TaSiC2 (I-42d)

TaSiC2 was modelled from WSiC2 (I-42d; itself made from SiC by substitution) by replacing W by Ta.

The geometry is from PBEsol (420 eV cutoff) under symmetry constraints. Values from the machine-learned potential PET-OMAD-S follow a separate relaxation.

Computing times, on virtual CPUs of a shared Intel Xeon (Granite Rapids) server
Method | k-points | One run
PBEsol | 11×11×11 | 76 s on 1 CPU
r2SCAN+SOC | 11×11×11 | 5.5 min on 2 CPUs
PET-OMAD-S | n/a | under 1 s on 1 CPU
One run is the wall time to compute the 8-atom cell from scratch, at fixed geometry with those k-points, plus any analysis of its bands, orbitals and charges, which differs between methods.

The density of states is a broadened average over interpolated bands, and can be 20% or more from the value at the Fermi level itself. The formation energy's elemental references include diamond-cubic C.

The crystal is tetragonal (I-42d). Its primitive cell in extended XYZ format, in Å:
8
Lattice="-2.3628 2.3628 4.3084 2.3628 -2.3628 4.3084 2.3628 2.3628 -4.3084" pbc="T T T"
C 1.181 1.018 -1.077
C 1.345 -1.181 5.386
C 1.181 1.345 3.231
C 1.018 3.544 1.077
Si 0 2.363 2.154
Si 0 0 0
Ta 2.363 0 2.154
Ta 0 0 4.308

Property | PBEsol | PET-OMAD-S
Formation energy (eV/atom) | 0.156 | 0.123
Volume per atom (Å³) | 12.03 | 12.12
Bulk modulus (GPa) | n/a | 210
Density of states within 0.4 eV of E_F (states/eV per atom) | 0.47 | n/a

It has no band gap in PBEsol, and the states at the Fermi level are mainly Ta d.

At 0 K, PET-OMAD-S finds no imaginary vibration in a supercell of 64 atoms. In PBEsol it is unstable against its elements.